Relaxed structures: SiO2

Biaxial strain was applied to SiO2 in the (001) plane. Positive strain is tensile. The atoms and the rest of the lattice relaxed, so that the only stress is the imposed one.

SiO2 (P41212), relaxed in revPBE+D3(BJ) (CP2K):
{"group": "P4_12_12", "cell": {"a": 4.841, "c": 6.608}, "sites": [["O", "8b", 0.1439, 0.2311, 0.8004], ["Si", "4a", 0.1806, 0.8194, 0.25]]}

SiO2 (P41212), +1.2% biaxial strain in the (001) plane, relaxed in PBEsol (VASP):
{"group": "P4_12_12", "cell": {"a": 5.107, "c": 7.072}, "sites": [["O", "8b", 0.0876, 0.2421, 0.8282], ["Si", "4a", 0.2086, 0.7914, 0.25]]}

SiO2 (P41212), +1.2% biaxial strain in the (001) plane, relaxed in revPBE+D3(BJ) (CP2K):
{"group": "P4_12_12", "cell": {"a": 4.899, "c": 6.602}, "sites": [["O", "8b", 0.136, 0.2323, 0.8023], ["Si", "4a", 0.1845, 0.8155, 0.25]]}

SiO2 (P41212), +2.4% biaxial strain in the (001) plane, relaxed in PBEsol (VASP):
{"group": "P4_12_12", "cell": {"a": 5.168, "c": 7.111}, "sites": [["O", "8b", 0.0752, 0.244, 0.834], ["Si", "4a", 0.2144, 0.7856, 0.25]]}

SiO2 (P41212), +2.4% biaxial strain in the (001) plane, relaxed in revPBE+D3(BJ) (CP2K):
{"group": "P4_12_12", "cell": {"a": 4.957, "c": 6.635}, "sites": [["O", "8b", 0.1277, 0.2334, 0.8057], ["Si", "4a", 0.1884, 0.8116, 0.25]]}

SiO2 (P41212), +3.6% biaxial strain in the (001) plane, relaxed in PBEsol (VASP):
{"group": "P4_12_12", "cell": {"a": 5.229, "c": 7.136}, "sites": [["O", "8b", 0.0626, 0.2458, 0.8402], ["Si", "4a", 0.2204, 0.7796, 0.25]]}

SiO2 (P41212), +3.6% biaxial strain in the (001) plane, relaxed in revPBE+D3(BJ) (CP2K):
{"group": "P4_12_12", "cell": {"a": 5.015, "c": 6.647}, "sites": [["O", "8b", 0.12, 0.235, 0.8085], ["Si", "4a", 0.192, 0.808, 0.25]]}

SiO2 (P41212), +3.6% biaxial strain in the (001) plane, other dimensions held, relaxed in PBEsol (VASP):
{"group": "P4_12_12", "cell": {"a": 5.229, "c": 7.037}, "sites": [["O", "8b", 0.0683, 0.2449, 0.8363], ["Si", "4a", 0.2175, 0.7825, 0.25]]}

SiO2 (P41212), +3.6% biaxial strain in the (001) plane, other dimensions held, relaxed in revPBE+D3(BJ) (CP2K):
{"group": "P4_12_12", "cell": {"a": 5.015, "c": 6.608}, "sites": [["O", "8b", 0.1211, 0.2345, 0.8075], ["Si", "4a", 0.1912, 0.8088, 0.25]]}
